Relaxed structures: Ir

Films of Ir with (001) faces were cut to different thicknesses. Each has the bulk's composition, and bare surfaces. The in-plane lattice was held at the bulk's, and all atoms relaxed.

The (001) surface of Ir (Fm-3m), 7.7 Å film, relaxed in PBEsol:
4
Lattice="2.7091 0 0 0 2.7091 0 0 0 18.7499" pbc="T T F"
Ir 1.355 1.355 6.58
Ir 0 0 8.395
Ir 1.355 1.355 10.355
Ir 0 0 12.17

The (001) surface of Ir (Fm-3m), 11.5 Å film, relaxed in PBEsol:
6
Lattice="2.7091 0 0 0 2.7091 0 0 0 22.5831" pbc="T T F"
Ir 1.355 1.355 6.587
Ir 0 0 8.401
Ir 1.355 1.355 10.328
Ir 0 0 12.255
Ir 1.355 1.355 14.183
Ir 0 0 15.997
